Crystal record: Sc3Ru2Ga (P4/mmm)

The starting structure is a calculated one from the Alexandria database (agm003436190).

r2SCAN: meta-GGA DFT, gave the structure
HSE06: hybrid DFT, relaxed for itself

Computing times, on virtual CPUs of a shared AMD EPYC server
Method | k-points | One run
r2SCAN | 12×12×4 | 44 s on 1 CPU
r2SCAN+D3(BJ) | 12×12×4 | 26 s on 1 CPU
HISS | 10×10×3 | 34 s on 4 CPUs
HSE06 | 10×10×3 | 33 s on 4 CPUs
PBEsol+DMFT (w2dynamics) | 12×12×4 | not given
One run is the wall time to compute the 6-atom cell from scratch, at fixed geometry with those k-points, plus any analysis of its bands, orbitals and charges, which differs between methods. DMFT's k-points and times are for primitive cells, which can have fewer atoms, and one run covers its bands and all the iterations of its loop.

The plasma energy is the unscreened one, from the bands' slopes on the Fermi surface, which was sampled on a fine grid of its own, and not on the k-mesh. It is not the plasmon's energy, which is shifted by transitions between bands. Among metals that have been measured, Drude fits to optical data mostly come within 10% of such values for simple and noble metals. They are up to about 40% lower for transition metals and their compounds, and lower still for strongly correlated ones. The mean over directions is a root mean square. The resistivity is only the part that phonons cause in a perfect, ordered crystal, by the Boltzmann equation with harmonic phonons and no thermal expansion. In tests, half of 74 compounds measured 1.1 to 2 times r2SCAN's value, or 1.2 to 2.1 times PBEsol's, in part from their defects. A quarter measured more, carbides often several times as much, and a few about a third less than was computed. The mean over directions is the inverse of the mean conductivity, and is near a polycrystal's value. HSE06 tends to make a metal's bands too wide and its moments too large, so a GGA is often nearer to measurement.

The crystal is tetragonal (P4/mmm). Its primitive cell in extended XYZ format, in Å:
6
Lattice="3.259 0 0 0 3.259 0 0 0 9.6827" pbc="T T T"
Sc 0 0 0
Sc 0 0 3.071
Sc 0 0 6.612
Ga 1.63 1.63 4.841
Ru 1.63 1.63 1.616
Ru 1.63 1.63 8.066

At 0 K, r2SCAN finds no imaginary vibration in a supercell of 192 atoms.

Property | Method and value
Formation energy (eV/atom) | r2SCAN gives −0.697, HSE06 gives −0.796
Volume per atom (Å³) | r2SCAN gives 17.14, HSE06 gives 17.13
Resistivity from phonons at 300 K (mean over directions), in μΩ cm | r2SCAN gives 10.5
Drude plasma energy (mean over directions), in eV | r2SCAN gives 5.26

It has no band gap in r2SCAN, and the states at the Fermi level are mainly Sc d and Ru d. It has none in HISS or HSE06 either. Dynamical mean-field theory (PBEsol+DMFT in w2dynamics; U = 4.7 eV and J = 0.62 eV on Ru d) describes the paramagnet at 600 K. Such results depend on U and J. The paramagnet is a Fermi liquid. It has a mass enhancement of 1.1 and no large unscreened d moment.